Relaxed structures: W3Cu2Al4

In W3Cu2Al4, every Cu atom was replaced by Ti, Ni or Pt. Each began in the structure of W3Cu2Al4, and the atoms and the lattice relaxed within its symmetry.

W3Pt2Al4 (C222), held on the lattice of W3Cu2Al4, relaxed in PBEsol (VASP):
{"group": "C222", "cell": {"a": 4.743, "b": 8.063, "c": 6.775}, "sites": [["Al", "8l", 0.2464, 0.082, 0.3357], ["Pt", "4g", 0, 0.161, 0], ["W", "2b", 0, 0.5, 0], ["W", "4k", 0.25, 0.25, 0.6657]]}
